Triclinic In2Se2S from first principles

In2Se2S was derived from Ga2S3 (Cc) by replacing Ga by In, then replacing 66.7% of the S by Se in an ordered pattern.

Method
PBEsol: plane-wave DFT (our DFT code), gave the structure
HSE06@PBE: hybrid DFT (GPAW), at the PBEsol geometry
PET-MAD-S 1.6: machine-learned potential, relaxed for itself

Computing times, on virtual CPUs of a shared Intel Xeon (Granite Rapids) server
Method | k-points | One run
PBEsol (our DFT code) | 4×4×4 | 3.5 min on 1 CPU
r2SCAN (our DFT code) | 4×4×4 | 2.1 min on 2 CPUs
HSE06@PBE (GPAW) | 3×3×2 | not given
PET-MAD-S 1.6 | n/a | 1.1 s on 1 CPU
One run is the wall time to compute the 10-atom cell from scratch, at fixed geometry with those k-points, plus any analysis of its bands, orbitals and charges, which differs between methods.

The formation energy's elemental references include the S8 molecule.

Structure
The crystal is triclinic (P1). Its primitive cell in extended XYZ format, in Å:
10
Lattice="6.1271 -3.5653 -0.0566 6.1015 3.5206 -0.0761 -4.0314 -0.003 6.3722" pbc="T T T"
Se 6.027 -0.934 3.158
Se 8.031 0.873 -0.007
Se -0.286 0.362 6.183
Se 4.419 3.081 2.538
S 1.884 -0.47 3.094
S 2.291 -3.059 5.654
In 8.17 0.521 2.852
In 6.164 -0.562 6.018
In 4.046 0.533 2.422
In 2.045 -0.609 5.607

Stability
At 0 K, PBEsol finds no imaginary vibration at the zone centre.

Properties
Property | PBEsol | HSE06@PBE | PET-MAD-S 1.6
Band gap (eV) | 1.09 | 1.93 | n/a
Formation energy (eV/atom) | −0.516 | n/a | −0.711
Volume per atom (Å³) | 27.42 | n/a | 28.32
Bulk modulus (GPa) | 23 | n/a | 25
Harmonic-mean electron mass (m_e) | 0.135 | n/a | n/a

In PBEsol the gap is direct; the valence edge is mainly Se p and S p; the conduction edge is mainly In s and Se p.